Relaxed structures: WMoS2Se2

In a sheet of WMoS2Se2, every Mo atom was replaced by V or Re. Each began in the structure of WMoS2Se2, and the atoms and the in-plane lattice relaxed within its symmetry.

A sheet of WVS2Se2, spin-polarized, relaxed in PBE:
12
Lattice="11.316 0 0 0 3.2542 0 0 0 16.4066" pbc="T T F"
Se 0.989 1.627 6.517
S 9.346 0 6.647
S 3.773 0 6.745
S 6.631 1.627 6.743
W 11.205 0 8.136
W 5.645 0 8.231
V 2.907 1.627 8.206
V 8.547 1.627 8.18
S 9.392 0 9.68
Se 0.93 1.627 9.791
Se 3.74 0 9.906
Se 6.677 1.627 9.89

A sheet of WReS2Se2, relaxed in PBE:
12
Lattice="11.3627 0 0 0 3.2173 0 0 0 16.4414" pbc="T T F"
Se 0.884 1.609 6.402
S 6.7 1.609 6.642
S 9.425 0 6.672
S 3.845 0 6.863
W 5.941 0 8.241
W 11.321 0 8.174
Re 2.602 1.609 8.209
Re 8.51 1.609 8.203
S 9.46 0 9.703
Se 3.811 0 9.802
Se 0.841 1.609 9.965
Se 6.73 1.609 10.01

A sheet of WVS2Se2, held on the lattice of WMoS2Se2, spin-polarized, relaxed in PBE:
12
Lattice="11.2577 0 0 0 3.2549 0 0 0 16.4298" pbc="T T F"
Se 0.985 1.627 6.519
S 9.296 0 6.649
S 3.753 0 6.747
S 6.596 1.627 6.745
W 11.149 0 8.14
W 5.616 0 8.238
V 2.893 1.627 8.212
V 8.504 1.627 8.185
S 9.343 0 9.687
Se 0.925 1.627 9.799
Se 3.719 0 9.915
Se 6.643 1.627 9.899
